Relaxed structures: Ti2TaVSi4

In Ti2TaVSi4, a fraction x of the V atoms was replaced by Nb. Every composition used one cell of 16 atoms with 2 of these sites, and the atoms and the lattice relaxed.

Ti2TaNbSi4 (Pmm2), relaxed in PBE:
{"group": "Pmm2", "cell": {"a": 3.57, "b": 7.549, "c": 4.54}, "sites": [["Nb", "1c", 0.5, 0, 0.4494], ["Si", "2g", 0, 0.2551, 0.4483], ["Si", "2h", 0.5, 0.2457, 0.9498], ["Ta", "1b", 0, 0.5, 0.9495], ["Ti", "1a", 0, 0, 0.9492], ["Ti", "1d", 0.5, 0.5, 0.4498]]}
